Relaxed structures from a DFT study of interstitial Cl in Ge (Fd-3m)

They can include metastable forms and reference structures, such as a clean host or a free molecule. Learned potentials proposed many of the starting structures, and made any amorphous part.

A periodic cell (ClGe54, charge -1), relaxed in r2SCAN:
55
Lattice="8.5147 -8.5147 0 8.5147 0 8.5147 0 -8.5147 8.5147" pbc="T T T"
Ge 7.808 -6.383 2.121
Ge 4.97 -3.549 2.12
Ge 2.102 -0.738 2.101
Ge 6.39 -7.807 3.548
Ge 3.545 -4.966 3.549
Ge 9.222 -10.646 3.552
Ge 7.806 -9.226 4.969
Ge 4.967 -6.388 4.959
Ge 10.596 -6.391 4.961
Ge 2.127 -3.549 4.969
Ge 7.816 -3.543 4.966
Ge 4.967 -0.763 4.96
Ge 9.237 -13.486 6.395
Ge 12.065 -10.655 6.392
Ge 6.382 -10.631 6.393
Ge 3.544 -7.809 6.386
Ge 9.213 -7.802 6.393
Ge 6.389 -4.964 6.387
Ge 7.803 -12.064 7.801
Ge 4.965 -9.229 7.797
Ge 10.644 -9.224 7.802
Ge 2.124 -6.39 7.798
Ge 7.808 -6.386 7.797
Ge 13.48 -6.383 7.824
Ge 4.966 -3.546 7.798
Ge 10.61 -3.511 7.843
Ge 7.834 -0.74 7.839
Ge 9.228 -16.327 9.236
Ge 6.381 -13.489 9.235
Ge 12.059 -13.483 9.195
Ge 3.545 -10.639 9.237
Ge 9.224 -10.644 9.236
Ge 14.904 -10.648 9.234
Ge 6.387 -7.81 9.194
Ge 12.07 -7.798 9.232
Ge 9.219 -4.963 9.235
Ge 10.651 -12.071 10.644
Ge 7.796 -9.219 10.645
Ge 13.479 -9.224 10.634
Ge 4.966 -6.389 10.56
Ge 10.642 -6.391 10.635
Ge 7.827 -3.525 10.616
Ge 12.017 -16.368 12.008
Ge 14.943 -13.44 12.011
Ge 9.208 -13.482 12.074
Ge 6.389 -10.669 12.073
Ge 12.06 -10.619 12.071
Ge 9.244 -7.807 12.072
Cl 13.48 -14.896 13.457
Ge 13.483 -12.008 13.474
Ge 10.633 -9.232 13.478
Ge 7.859 -6.382 13.474
Ge 9.223 -10.642 14.924
Ge 14.962 -16.376 14.959
Ge 11.998 -13.415 14.964

A periodic cell (ClGe54, charge +1), relaxed in r2SCAN:
55
Lattice="8.5147 -8.5147 0 8.5147 0 8.5147 0 -8.5147 8.5147" pbc="T T T"
Ge 4.772 -3.322 2.163
Ge 2.114 -0.674 2.308
Ge 7.367 -5.911 2.55
Ge 9.192 -10.684 3.607
Ge 6.366 -7.849 3.571
Ge 3.519 -4.927 3.554
Ge 4.996 -6.35 4.906
Ge 7.791 -3.548 4.901
Ge 7.819 -9.213 4.992
Ge 10.661 -6.37 4.993
Ge 2.115 -3.56 5.023
Ge 5.007 -0.656 5.022
Ge 3.673 -7.819 6.259
Ge 9.252 -13.522 6.45
Ge 6.404 -10.652 6.402
Ge 12.076 -10.621 6.39
Ge 9.238 -7.789 6.398
Ge 6.404 -4.956 6.368
Ge 2.346 -6.421 7.68
Ge 7.867 -0.894 7.669
Ge 7.811 -12.06 7.838
Ge 4.999 -9.203 7.779
Ge 10.659 -9.208 7.801
Ge 7.815 -6.37 7.79
Ge 13.502 -6.361 7.84
Ge 10.643 -3.551 7.781
Ge 4.987 -3.536 7.779
Ge 1.21 -8.278 8.834
Cl 8.089 -15.186 9.076
Ge 12.109 -13.491 9.22
Ge 14.939 -10.651 9.219
Ge 9.228 -10.615 9.223
Ge 3.429 -10.499 9.177
Ge 6.404 -7.789 9.22
Ge 12.062 -7.778 9.228
Ge 9.23 -4.955 9.222
Ge 6.135 -13.204 9.271
Ge 10.668 -12.047 10.586
Ge 7.815 -9.199 10.637
Ge 13.497 -9.215 10.592
Ge 5.009 -6.37 10.643
Ge 10.643 -6.365 10.638
Ge 7.812 -3.556 10.644
Ge 12.103 -10.653 12.034
Ge 12.127 -16.256 12.117
Ge 14.93 -13.482 12.096
Ge 9.303 -13.425 12.084
Ge 6.372 -10.578 12.07
Ge 9.243 -7.796 12.064
Ge 10.681 -9.233 13.429
Ge 13.502 -12.058 13.478
Ge 7.841 -6.387 13.496
Ge 9.266 -10.742 14.769
Ge 12.096 -13.47 14.92
Ge 14.971 -16.306 14.962

A periodic cell (ClGe54, charge +1), relaxed in r2SCAN:
55
Lattice="8.5147 -8.5147 0 8.5147 0 8.5147 0 -8.5147 8.5147" pbc="T T T"
Ge 4.983 -3.468 2.023
Ge 7.807 -6.35 2.075
Ge 2.055 -0.678 2.186
Ge 9.246 -10.655 3.545
Ge 6.395 -7.792 3.482
Ge 3.599 -4.917 3.452
Ge 7.854 -9.186 4.871
Ge 5.032 -6.312 4.87
Ge 2.187 -3.559 4.924
Ge 7.795 -3.517 4.909
Ge 4.963 -0.692 4.944
Ge 10.596 -6.376 4.967
Ge 6.824 -11.098 5.942
Ge 3.59 -7.79 6.184
Ge 9.443 -13.659 6.334
Ge 12.076 -10.635 6.368
Ge 9.197 -7.816 6.403
Ge 6.397 -4.927 6.362
Ge 8.067 -12.299 7.736
Ge 10.65 -9.227 7.777
Ge 2.27 -6.488 7.83
Ge 7.774 -6.359 7.783
Ge 13.485 -6.393 7.783
Ge 4.975 -3.531 7.783
Ge 10.606 -3.524 7.784
Ge 7.804 -0.703 7.786
Cl 6.293 -10.127 7.9
Ge 4.5 -8.697 8.174
Ge 9.217 -16.315 9.214
Ge 6.399 -13.456 9.152
Ge 12.079 -13.439 9.236
Ge 9.218 -10.633 9.183
Ge 14.905 -10.636 9.214
Ge 12.056 -7.799 9.205
Ge 9.211 -4.962 9.229
Ge 3.392 -10.59 9.276
Ge 6.343 -7.555 9.383
Ge 10.624 -12.041 10.611
Ge 7.767 -9.184 10.587
Ge 13.48 -9.218 10.604
Ge 10.652 -6.375 10.618
Ge 7.801 -3.533 10.637
Ge 4.934 -6.229 10.788
Ge 9.216 -13.464 12.041
Ge 6.375 -10.605 12.026
Ge 12.056 -10.624 12.022
Ge 9.21 -7.804 12.011
Ge 12.038 -16.293 12.089
Ge 14.93 -13.422 12.138
Ge 10.603 -9.245 13.416
Ge 13.388 -12.079 13.474
Ge 7.832 -6.404 13.473
Ge 14.905 -16.319 14.888
Ge 12.026 -13.498 14.932
Ge 9.204 -10.632 14.877

A periodic cell (ClGe54, charge -1), relaxed in r2SCAN:
55
Lattice="8.5147 -8.5147 0 8.5147 0 8.5147 0 -8.5147 8.5147" pbc="T T T"
Ge 7.762 -6.236 1.961
Ge 4.869 -3.553 2.184
Ge 1.988 -0.783 2.261
Ge 6.47 -7.741 3.341
Ge 9.18 -10.737 3.632
Ge 3.49 -5.007 3.646
Ge 7.782 -9.195 4.832
Ge 5.071 -6.483 4.869
Ge 10.585 -6.341 4.916
Ge 7.762 -3.519 4.928
Ge 4.919 -0.679 4.973
Ge 1.989 -3.642 5.097
Ge 4.282 -8.571 5.939
Ge 6.051 -10.335 6.12
Ge 9.163 -7.788 6.319
Cl 2.291 -6.676 6.332
Ge 11.989 -10.629 6.361
Ge 6.363 -4.99 6.351
Ge 9.038 -13.342 6.755
Ge 7.437 -11.689 7.616
Ge 4.944 -3.535 7.732
Ge 7.793 -0.683 7.734
Ge 10.58 -9.18 7.766
Ge 7.778 -6.379 7.783
Ge 13.434 -6.326 7.757
Ge 10.626 -3.529 7.775
Ge 4.385 -8.66 8.304
Ge 2.657 -6.93 8.547
Ge 6.292 -13.31 9.132
Ge 9.036 -10.537 9.14
Ge 14.894 -10.634 9.166
Ge 12.023 -7.765 9.175
Ge 9.213 -4.96 9.213
Ge 9.113 -16.383 9.321
Ge 12.101 -13.376 9.291
Ge 3.418 -10.647 9.325
Ge 6.365 -7.683 9.32
Ge 10.472 -12.032 10.46
Ge 13.458 -9.204 10.55
Ge 10.626 -6.377 10.641
Ge 7.781 -3.54 10.609
Ge 7.777 -9.134 10.701
Ge 4.998 -6.267 10.759
Ge 11.988 -10.743 11.834
Ge 9.172 -13.437 12.002
Ge 12.017 -16.296 12.057
Ge 14.96 -13.458 12.126
Ge 6.325 -10.603 12.055
Ge 9.249 -7.761 12.147
Ge 13.436 -12.052 13.332
Ge 10.72 -9.356 13.361
Ge 7.869 -6.263 13.584
Ge 12.034 -13.43 14.827
Ge 14.875 -16.259 14.868
Ge 9.231 -10.63 14.862

A periodic cell (ClGe128, charge -1), relaxed in r2SCAN:
129
Lattice="11.353 -11.353 0 11.353 0 11.353 0 -11.353 11.353" pbc="T T T"
Ge 7.849 -6.333 1.995
Ge 10.619 -9.192 2.103
Ge 4.928 -3.576 2.174
Ge 2.106 -0.743 2.178
Ge 6.52 -7.799 3.37
Ge 9.256 -10.651 3.488
Ge 12.061 -13.521 3.585
Ge 3.529 -5.019 3.627
Ge 7.845 -9.243 4.842
Ge 10.623 -12.061 4.945
Ge 5.111 -6.518 4.864
Ge 10.617 -6.372 4.949
Ge 13.459 -9.215 4.957
Ge 2.029 -3.614 5.039
Ge 7.787 -3.556 4.952
Ge 4.948 -0.712 4.977
Ge 4.386 -8.651 5.931
Ge 6.189 -10.453 6.171
Ge 9.19 -7.818 6.34
Cl 2.384 -6.699 6.321
Ge 14.847 -13.494 6.363
Ge 9.033 -13.296 6.365
Ge 12.034 -10.636 6.376
Ge 6.378 -5.018 6.358
Ge 11.952 -16.215 6.64
Ge 7.584 -11.838 7.704
Ge 4.953 -3.561 7.743
Ge 10.442 -14.693 7.754
Ge 13.453 -12.056 7.791
Ge 10.613 -9.204 7.78
Ge 16.308 -9.212 7.788
Ge 7.793 -6.404 7.795
Ge 13.464 -6.368 7.783
Ge 10.635 -3.538 7.798
Ge 7.807 -0.711 7.785
Ge 4.38 -8.639 8.305
Ge 2.651 -6.912 8.543
Ge 9.174 -16.228 9.197
Ge 17.73 -13.503 9.187
Ge 6.341 -13.395 9.179
Ge 11.969 -13.426 9.2
Ge 9.136 -10.593 9.18
Ge 14.883 -10.637 9.202
Ge 12.044 -7.793 9.206
Ge 9.217 -4.977 9.214
Ge 14.968 -16.217 9.337
Ge 3.455 -10.637 9.331
Ge 6.376 -7.71 9.33
Ge 11.962 -19.231 9.352
Ge 10.605 -17.656 10.598
Ge 13.395 -14.865 10.594
Ge 7.746 -14.825 10.605
Ge 16.311 -12.073 10.591
Ge 10.565 -12 10.607
Ge 13.467 -9.211 10.618
Ge 19.167 -9.216 10.591
Ge 10.64 -6.38 10.643
Ge 16.307 -6.371 10.62
Ge 7.798 -3.553 10.626
Ge 13.476 -3.545 10.643
Ge 10.646 -0.704 10.627
Ge 4.939 -12.05 10.671
Ge 7.788 -9.195 10.671
Ge 2.02 -9.295 10.788
Ge 5.027 -6.279 10.78
Ge 9.244 -19.129 11.984
Ge 6.351 -16.265 12.029
Ge 14.87 -13.507 11.98
Ge 20.581 -13.487 12.032
Ge 9.189 -13.447 12.048
Ge 17.749 -10.654 11.999
Ge 12.009 -10.608 12.029
Ge 14.894 -7.799 12.044
Ge 14.887 -19.147 12.077
Ge 12.041 -16.3 12.059
Ge 3.529 -13.49 12.094
Ge 6.365 -10.625 12.082
Ge 9.232 -7.788 12.092
Ge 12.063 -4.968 12.072
Ge 12.007 -22.054 12.163
Ge 17.789 -16.268 12.159
Ge 13.428 -12.11 13.344
Ge 19.162 -12.065 13.433
Ge 16.338 -9.239 13.413
Ge 13.465 -17.722 13.477
Ge 10.616 -14.873 13.458
Ge 16.288 -14.877 13.455
Ge 7.787 -12.045 13.493
Ge 4.951 -9.209 13.5
Ge 10.669 -9.187 13.526
Ge 7.835 -6.365 13.526
Ge 13.487 -6.39 13.487
Ge 10.639 -3.543 13.475
Ge 14.898 -10.779 14.716
Ge 17.746 -13.514 14.838
Ge 14.886 -21.995 14.912
Ge 12.042 -19.143 14.893
Ge 17.737 -19.145 14.912
Ge 9.208 -16.31 14.869
Ge 14.886 -16.3 14.893
Ge 20.611 -16.319 14.932
Ge 6.364 -13.478 14.906
Ge 12.053 -13.466 14.87
Ge 9.219 -10.623 14.907
Ge 12.113 -7.787 14.975
Ge 16.338 -12.102 16.192
Ge 13.611 -9.374 16.208
Ge 16.311 -17.717 16.311
Ge 13.469 -14.874 16.302
Ge 19.153 -14.882 16.295
Ge 10.651 -12.045 16.305
Ge 7.808 -9.205 16.331
Ge 10.705 -6.285 16.385
Ge 17.732 -21.99 17.735
Ge 14.886 -19.144 17.726
Ge 20.592 -19.105 17.716
Ge 12.045 -16.302 17.719
Ge 17.731 -16.292 17.729
Ge 9.222 -13.481 17.718
Ge 14.914 -13.447 17.694
Ge 12.111 -10.634 17.711
Ge 19.153 -17.71 19.144
Ge 16.301 -14.87 19.133
Ge 13.499 -12.049 19.147
Ge 10.661 -9.207 19.101
Ge 20.599 -21.987 20.54
Ge 17.733 -19.14 20.555
Ge 14.889 -16.302 20.559
Ge 12.073 -13.474 20.568

A periodic cell (ClGe128, charge -1), relaxed in r2SCAN:
129
Lattice="11.353 -11.353 0 11.353 0 11.353 0 -11.353 11.353" pbc="T T T"
Ge 7.856 -6.328 1.981
Ge 10.622 -9.186 2.093
Ge 4.921 -3.584 2.195
Ge 2.099 -0.742 2.192
Ge 6.524 -7.8 3.343
Ge 9.266 -10.653 3.468
Ge 12.062 -13.529 3.599
Ge 3.53 -5.031 3.65
Ge 7.87 -9.225 4.817
Ge 10.618 -12.054 4.949
Ge 5.131 -6.548 4.874
Ge 10.618 -6.368 4.946
Ge 13.459 -9.212 4.96
Ge 7.792 -3.56 4.956
Ge 4.948 -0.713 4.982
Ge 2.017 -3.624 5.071
Ge 4.442 -8.701 5.951
Ge 6.201 -10.457 6.071
Ge 9.197 -7.811 6.34
Cl 2.43 -6.715 6.292
Ge 14.845 -13.495 6.361
Ge 8.995 -13.252 6.36
Ge 12.034 -10.633 6.371
Ge 6.385 -5.026 6.354
Ge 11.951 -16.206 6.71
Ge 10.399 -14.658 7.743
Ge 7.543 -11.801 7.718
Ge 4.954 -3.568 7.741
Ge 13.451 -12.056 7.794
Ge 10.615 -9.204 7.784
Ge 16.305 -9.21 7.793
Ge 7.799 -6.403 7.806
Ge 13.463 -6.37 7.791
Ge 10.636 -3.543 7.806
Ge 7.811 -0.715 7.783
Ge 4.379 -8.639 8.324
Ge 2.648 -6.907 8.506
Ge 9.158 -16.207 9.185
Ge 17.736 -13.511 9.175
Ge 6.317 -13.381 9.179
Ge 11.949 -13.417 9.186
Ge 9.123 -10.576 9.178
Ge 14.879 -10.636 9.2
Ge 12.043 -7.794 9.208
Ge 9.224 -4.982 9.221
Ge 11.967 -19.225 9.338
Ge 14.968 -16.224 9.33
Ge 3.448 -10.636 9.339
Ge 6.377 -7.707 9.337
Ge 10.607 -17.645 10.582
Ge 13.388 -14.867 10.578
Ge 7.732 -14.817 10.608
Ge 16.315 -12.08 10.581
Ge 10.558 -11.99 10.608
Ge 13.467 -9.213 10.627
Ge 19.175 -9.22 10.581
Ge 16.307 -6.373 10.628
Ge 7.801 -3.556 10.632
Ge 10.649 -0.709 10.631
Ge 4.927 -12.048 10.691
Ge 7.789 -9.185 10.69
Ge 10.646 -6.384 10.66
Ge 13.478 -3.551 10.66
Ge 2.021 -9.285 10.788
Ge 5.023 -6.279 10.784
Ge 9.248 -19.124 11.963
Ge 6.34 -16.257 12.031
Ge 12.041 -16.297 12.046
Ge 14.866 -13.508 11.96
Ge 20.586 -13.493 12.03
Ge 9.181 -13.44 12.039
Ge 17.757 -10.661 11.981
Ge 12 -10.599 12.03
Ge 14.895 -7.801 12.046
Ge 14.884 -19.142 12.076
Ge 3.522 -13.492 12.11
Ge 6.366 -10.624 12.085
Ge 9.232 -7.782 12.108
Ge 12.066 -4.972 12.085
Ge 12.012 -22.054 12.156
Ge 17.791 -16.271 12.155
Ge 13.424 -12.117 13.332
Ge 16.28 -14.879 13.446
Ge 19.164 -12.068 13.43
Ge 16.348 -9.253 13.404
Ge 13.46 -17.717 13.477
Ge 10.614 -14.87 13.45
Ge 7.787 -12.046 13.501
Ge 4.948 -9.207 13.503
Ge 10.676 -9.181 13.545
Ge 7.833 -6.359 13.542
Ge 13.493 -6.399 13.505
Ge 10.639 -3.545 13.492
Ge 14.895 -10.784 14.692
Ge 17.748 -13.523 14.821
Ge 14.886 -21.994 14.911
Ge 12.041 -19.143 14.886
Ge 17.735 -19.144 14.91
Ge 9.209 -16.306 14.857
Ge 14.884 -16.298 14.887
Ge 20.622 -16.322 14.95
Ge 6.364 -13.48 14.907
Ge 12.05 -13.467 14.857
Ge 9.222 -10.623 14.908
Ge 12.122 -7.79 14.999
Ge 16.32 -12.127 16.169
Ge 13.643 -9.391 16.22
Ge 16.308 -17.716 16.313
Ge 13.464 -14.876 16.302
Ge 19.15 -14.876 16.301
Ge 10.655 -12.05 16.308
Ge 7.808 -9.205 16.336
Ge 10.719 -6.273 16.423
Ge 17.731 -21.988 17.735
Ge 14.883 -19.141 17.722
Ge 20.591 -19.102 17.715
Ge 12.044 -16.303 17.718
Ge 17.728 -16.291 17.724
Ge 9.228 -13.486 17.714
Ge 14.907 -13.453 17.694
Ge 12.121 -10.641 17.706
Ge 19.15 -17.71 19.147
Ge 16.298 -14.873 19.138
Ge 10.666 -9.21 19.096
Ge 13.497 -12.056 19.159
Ge 20.608 -21.994 20.528
Ge 17.73 -19.138 20.553
Ge 14.888 -16.303 20.562
Ge 12.076 -13.484 20.572

A periodic cell (ClGe128, charge +1), relaxed in r2SCAN:
129
Lattice="11.353 -11.353 0 11.353 0 11.353 0 -11.353 11.353" pbc="T T T"
Ge 4.924 -3.506 2.143
Ge 7.61 -6.191 2.216
Ge 2.186 -0.768 2.213
Ge 10.165 -8.743 2.592
Ge 12.034 -13.502 3.567
Ge 9.139 -10.665 3.645
Ge 6.328 -7.777 3.582
Ge 3.521 -4.95 3.551
Ge 10.648 -12.059 4.994
Ge 7.753 -9.198 5.013
Ge 13.478 -9.23 4.993
Ge 4.924 -6.36 4.997
Ge 10.616 -6.342 5.006
Ge 2.117 -3.548 4.996
Ge 7.779 -3.507 4.996
Ge 4.966 -0.7 4.994
Ge 12.054 -16.329 6.408
Ge 9.22 -13.491 6.394
Ge 14.894 -13.475 6.401
Ge 6.384 -10.655 6.374
Ge 12.059 -10.64 6.408
Ge 3.517 -7.795 6.399
Ge 9.21 -7.793 6.408
Ge 6.371 -4.952 6.398
Ge 5.017 -9.202 7.738
Ge 10.622 -3.605 7.733
Ge 10.642 -14.902 7.82
Ge 7.809 -12.058 7.802
Ge 13.48 -12.06 7.823
Ge 10.636 -9.218 7.815
Ge 16.321 -9.225 7.819
Ge 2.109 -6.392 7.846
Ge 7.792 -6.371 7.819
Ge 13.475 -6.39 7.801
Ge 4.96 -3.541 7.822
Ge 7.809 -0.692 7.841
Ge 3.681 -10.694 9.082
Ge 9.228 -16.331 9.232
Ge 14.894 -16.317 9.236
Ge 6.404 -13.498 9.21
Ge 12.06 -13.481 9.233
Ge 17.736 -13.476 9.237
Ge 9.222 -10.642 9.228
Ge 14.899 -10.639 9.235
Ge 6.383 -7.804 9.222
Ge 12.061 -7.803 9.227
Ge 9.224 -4.962 9.225
Ge 12.058 -19.192 9.265
Ge 2.332 -9.274 10.479
Ge 10.696 -0.924 10.466
Ge 7.812 -14.901 10.646
Ge 4.999 -12.076 10.627
Ge 10.643 -12.06 10.648
Ge 7.805 -9.22 10.641
Ge 4.963 -6.388 10.645
Ge 10.639 -6.387 10.642
Ge 16.319 -6.392 10.645
Ge 13.495 -3.583 10.626
Ge 7.809 -3.542 10.648
Ge 10.622 -17.741 10.691
Ge 13.48 -14.898 10.654
Ge 16.316 -12.061 10.653
Ge 13.477 -9.223 10.65
Ge 19.159 -9.203 10.689
Ge 1.204 -11.143 11.605
Cl 10.955 -20.946 12.012
Ge 6.291 -16.225 12.042
Ge 3.551 -13.486 12.04
Ge 14.91 -19.189 12.058
Ge 8.961 -18.893 12.13
Ge 12.049 -16.305 12.069
Ge 17.744 -16.324 12.059
Ge 9.22 -13.476 12.064
Ge 14.897 -13.479 12.07
Ge 20.611 -13.488 12.058
Ge 6.394 -10.646 12.058
Ge 12.059 -10.642 12.067
Ge 17.724 -10.629 12.067
Ge 9.222 -7.804 12.064
Ge 14.897 -7.802 12.065
Ge 12.064 -4.975 12.058
Ge 13.473 -17.747 13.452
Ge 10.634 -14.89 13.491
Ge 16.325 -14.905 13.472
Ge 7.807 -12.058 13.486
Ge 13.478 -12.061 13.487
Ge 19.17 -12.047 13.452
Ge 4.987 -9.226 13.483
Ge 10.642 -9.223 13.483
Ge 16.309 -9.216 13.493
Ge 7.806 -6.389 13.484
Ge 13.477 -6.388 13.486
Ge 10.644 -3.568 13.483
Ge 14.92 -21.969 14.92
Ge 17.75 -19.161 14.908
Ge 9.197 -16.263 14.934
Ge 14.91 -16.341 14.879
Ge 20.578 -16.331 14.908
Ge 6.37 -13.457 14.903
Ge 12.06 -13.479 14.903
Ge 17.763 -13.489 14.876
Ge 9.226 -10.639 14.904
Ge 14.897 -10.643 14.903
Ge 12.057 -7.806 14.904
Ge 12.091 -19.074 14.99
Ge 16.323 -17.747 16.318
Ge 13.488 -14.919 16.291
Ge 19.163 -14.905 16.317
Ge 10.645 -12.06 16.322
Ge 16.339 -12.07 16.29
Ge 7.812 -9.227 16.332
Ge 13.478 -9.225 16.321
Ge 10.646 -6.393 16.332
Ge 14.908 -19.157 17.747
Ge 12.073 -16.324 17.72
Ge 17.75 -16.333 17.734
Ge 14.931 -13.511 17.692
Ge 12.065 -10.645 17.738
Ge 17.746 -21.989 17.757
Ge 20.582 -19.163 17.752
Ge 9.215 -13.454 17.75
Ge 16.334 -14.913 19.147
Ge 13.514 -12.095 19.096
Ge 19.163 -17.746 19.167
Ge 10.651 -9.234 19.17
Ge 12.117 -13.624 20.427
Ge 20.608 -21.997 20.614
Ge 17.747 -19.163 20.586
Ge 14.918 -16.339 20.561

A periodic cell (ClGe128, charge +1), relaxed in r2SCAN:
129
Lattice="11.353 -11.353 0 11.353 0 11.353 0 -11.353 11.353" pbc="T T T"
Ge 10.663 -9.21 2.134
Ge 7.816 -6.381 2.122
Ge 4.986 -3.531 2.106
Ge 2.169 -0.717 2.117
Ge 12.119 -13.505 3.528
Ge 9.298 -10.668 3.498
Ge 6.393 -7.816 3.526
Ge 3.575 -4.962 3.524
Ge 10.713 -12.084 4.935
Ge 7.904 -9.217 4.86
Ge 5.018 -6.358 4.941
Ge 13.491 -9.224 4.972
Ge 10.616 -6.387 4.993
Ge 2.166 -3.565 4.965
Ge 7.811 -3.534 4.965
Ge 4.978 -0.705 4.966
Ge 6.862 -11.134 5.927
Ge 9.429 -13.668 6.313
Ge 3.518 -7.746 6.295
Ge 12.126 -16.367 6.388
Ge 14.916 -13.482 6.388
Ge 12.082 -10.652 6.39
Ge 9.207 -7.829 6.42
Ge 6.394 -4.944 6.397
Ge 8.066 -12.319 7.748
Ge 10.755 -14.994 7.829
Ge 13.496 -12.068 7.804
Cl 6.232 -10.128 7.845
Ge 10.66 -9.237 7.803
Ge 16.331 -9.226 7.807
Ge 2.152 -6.394 7.837
Ge 7.773 -6.383 7.817
Ge 13.484 -6.391 7.803
Ge 4.971 -3.537 7.816
Ge 10.639 -3.543 7.811
Ge 7.81 -0.707 7.809
Ge 4.49 -8.717 8.256
Ge 12.042 -19.148 9.249
Ge 9.226 -16.317 9.229
Ge 6.406 -13.473 9.183
Ge 12.069 -13.466 9.236
Ge 17.748 -13.477 9.236
Ge 9.225 -10.653 9.198
Ge 14.91 -10.645 9.226
Ge 12.068 -7.809 9.229
Ge 9.221 -4.973 9.232
Ge 14.893 -16.278 9.257
Ge 3.38 -10.605 9.354
Ge 6.338 -7.573 9.431
Ge 7.806 -14.885 10.633
Ge 16.324 -12.063 10.645
Ge 4.986 -12.012 10.598
Ge 10.639 -12.049 10.642
Ge 7.779 -9.209 10.626
Ge 13.49 -9.228 10.637
Ge 19.166 -9.223 10.643
Ge 10.649 -6.389 10.638
Ge 16.33 -6.386 10.639
Ge 7.808 -3.547 10.65
Ge 13.496 -3.543 10.637
Ge 10.633 -17.723 10.655
Ge 13.468 -14.875 10.664
Ge 10.649 -0.705 10.652
Ge 2.025 -9.189 10.759
Ge 4.918 -6.224 10.814
Ge 3.585 -13.463 12.023
Ge 9.228 -7.817 12.049
Ge 12.037 -22.014 12.124
Ge 9.231 -19.162 12.069
Ge 14.876 -19.133 12.124
Ge 6.397 -16.317 12.056
Ge 12.058 -16.312 12.081
Ge 9.228 -13.477 12.063
Ge 14.91 -13.474 12.078
Ge 20.593 -13.493 12.063
Ge 17.753 -10.65 12.06
Ge 6.387 -10.628 12.066
Ge 12.071 -10.642 12.063
Ge 14.907 -7.807 12.057
Ge 12.077 -4.97 12.056
Ge 17.768 -16.249 12.162
Ge 13.461 -17.716 13.529
Ge 10.64 -14.894 13.49
Ge 16.314 -14.878 13.521
Ge 7.807 -12.057 13.471
Ge 13.481 -12.064 13.484
Ge 19.175 -12.07 13.468
Ge 4.97 -9.216 13.489
Ge 10.645 -9.23 13.473
Ge 16.329 -9.231 13.463
Ge 7.822 -6.405 13.485
Ge 13.495 -6.388 13.475
Ge 10.664 -3.556 13.476
Ge 14.91 -21.992 14.908
Ge 12.052 -19.152 14.941
Ge 17.743 -19.155 14.913
Ge 20.609 -16.352 14.89
Ge 9.221 -16.318 14.913
Ge 14.901 -16.306 14.939
Ge 6.392 -13.473 14.9
Ge 12.061 -13.475 14.914
Ge 17.768 -13.506 14.894
Ge 9.221 -10.639 14.899
Ge 14.908 -10.634 14.89
Ge 12.07 -7.811 14.89
Ge 16.325 -17.739 16.33
Ge 13.47 -14.889 16.34
Ge 19.188 -14.948 16.3
Ge 10.639 -12.055 16.315
Ge 16.272 -12.139 16.265
Ge 7.811 -9.223 16.32
Ge 13.467 -9.248 16.308
Ge 10.668 -6.402 16.325
Ge 17.748 -21.995 17.745
Ge 20.586 -19.161 17.743
Ge 17.756 -16.33 17.744
Ge 9.228 -13.473 17.746
Ge 12.048 -10.64 17.749
Ge 14.908 -19.162 17.75
Ge 12.055 -16.322 17.757
Ge 14.898 -13.49 17.784
Ge 19.171 -17.745 19.16
Ge 16.334 -14.919 19.16
Ge 13.468 -12.041 19.164
Ge 10.64 -9.219 19.168
Ge 20.582 -21.999 20.588
Ge 17.747 -19.159 20.582
Ge 14.903 -16.327 20.581
Ge 12.064 -13.481 20.59

A periodic cell (ClGe54, charge +1), relaxed in HSE06:
55
Lattice="8.5147 -8.5147 0 8.5147 0 8.5147 0 -8.5147 8.5147" pbc="T T T"
Ge 4.773 -3.323 2.168
Ge 2.127 -0.686 2.299
Ge 7.365 -5.909 2.546
Ge 9.19 -10.685 3.603
Ge 6.356 -7.845 3.579
Ge 3.519 -4.928 3.556
Ge 4.991 -6.346 4.913
Ge 7.788 -3.547 4.905
Ge 7.822 -9.21 4.992
Ge 10.657 -6.371 4.993
Ge 2.113 -3.559 5.022
Ge 5.005 -0.661 5.019
Ge 3.67 -7.821 6.265
Ge 9.241 -13.523 6.444
Ge 6.407 -10.653 6.401
Ge 12.074 -10.624 6.39
Ge 9.236 -7.787 6.407
Ge 6.403 -4.957 6.371
Ge 2.339 -6.416 7.676
Ge 7.863 -0.892 7.664
Ge 7.815 -12.059 7.84
Ge 5.003 -9.202 7.777
Ge 10.661 -9.21 7.801
Ge 7.813 -6.365 7.794
Ge 13.505 -6.363 7.843
Ge 10.647 -3.555 7.778
Ge 4.987 -3.534 7.778
Ge 1.206 -8.275 8.83
Cl 8.091 -15.199 9.093
Ge 12.11 -13.492 9.219
Ge 14.941 -10.652 9.221
Ge 9.226 -10.61 9.225
Ge 3.439 -10.507 9.172
Ge 6.405 -7.789 9.22
Ge 12.057 -7.776 9.228
Ge 9.235 -4.956 9.221
Ge 6.138 -13.202 9.271
Ge 10.67 -12.043 10.582
Ge 7.814 -9.197 10.637
Ge 13.497 -9.211 10.588
Ge 5.012 -6.368 10.642
Ge 10.645 -6.363 10.64
Ge 7.814 -3.562 10.641
Ge 12.103 -10.649 12.033
Ge 12.126 -16.255 12.116
Ge 14.929 -13.481 12.098
Ge 9.302 -13.417 12.086
Ge 6.375 -10.58 12.069
Ge 9.247 -7.798 12.062
Ge 10.68 -9.231 13.43
Ge 13.502 -12.055 13.477
Ge 7.841 -6.392 13.488
Ge 9.269 -10.743 14.771
Ge 12.1 -13.474 14.919
Ge 14.969 -16.302 14.956
